Tetragonal Rb2LiTcO4 from first principles

Rb2LiTcO4 was derived from Rb2KTcO4 (I-4) by replacing K by Li.

r2SCAN: meta-GGA DFT (our DFT code), gave the structure
HSE06: hybrid DFT (VASP), relaxed for itself
PBEsol: plane-wave DFT (our DFT code), relaxed for itself

Computing times, on virtual CPUs of a shared Intel Xeon server
Method | k-points | One run
r2SCAN (our DFT code) | 5×5×5 | 39 s on 1 CPU
PBEsol (our DFT code) | 5×5×5 | 30 s on 1 CPU
r2SCAN+D3(BJ) (our DFT code) | 5×5×5 | 32 s on 1 CPU
r2SCAN-L (VASP) | 5×5×5 | not given
revPBE0 (VASP) | 3×3×3 | not given
HSE06 (VASP) | 3×3×3 | not given
One run is the wall time to compute the 8-atom cell from scratch, at fixed geometry with those k-points, plus any analysis of its bands, orbitals and charges, which differs between methods. Semilocal runs correct the energies, forces and stresses of revPBE0 (VASP) and HSE06 (VASP) for a coarse k-mesh, and a single run's time leaves them out.

The HSE06 k-mesh is coarse, which can put its gap about 0.05 eV off.

{"space_group": "I-4 (No. 82)", "abc_angstrom": [6.056, 6.056, 7.271], "angles": [90, 90, 90], "sites": [["O", "8g", 0.2525, 0.3857, 0.1555], ["Li", "2b", 0, 0, 0.5], ["Rb", "2a", 0, 0, 0], ["Rb", "2d", 0.5, 0, 0.25], ["Tc", "2c", 0, 0.5, 0.25]]}

Band gap (eV): r2SCAN gives 0.70, HSE06 gives 2.00, PBEsol gives 0.47
Formation energy (eV/atom): r2SCAN gives −1.758, HSE06 gives −1.657, PBEsol gives −1.627
Volume per atom (Å³): r2SCAN gives 16.66, HSE06 gives 16.89, PBEsol gives 16.47
Bulk modulus (GPa): PBEsol gives 41
Harmonic-mean electron mass (m_e): r2SCAN gives 2.074, HSE06 gives 2.145, PBEsol gives 1.805
Shear modulus (GPa): PBEsol gives 21

In r2SCAN the gap is indirect; the valence edge is mainly Tc d and O p; the conduction edge is mainly Tc d and O p. revPBE0 typically makes a semiconductor's gap 0.6 eV too wide. The hybrid revPBE0 in the program VASP disagrees on the band gap, giving 2.76 eV. PBEsol+DMFT in the program w2dynamics has no result, as its Monte Carlo chains stayed in different states.

At 0 K, r2SCAN finds no imaginary vibration at the zone centre.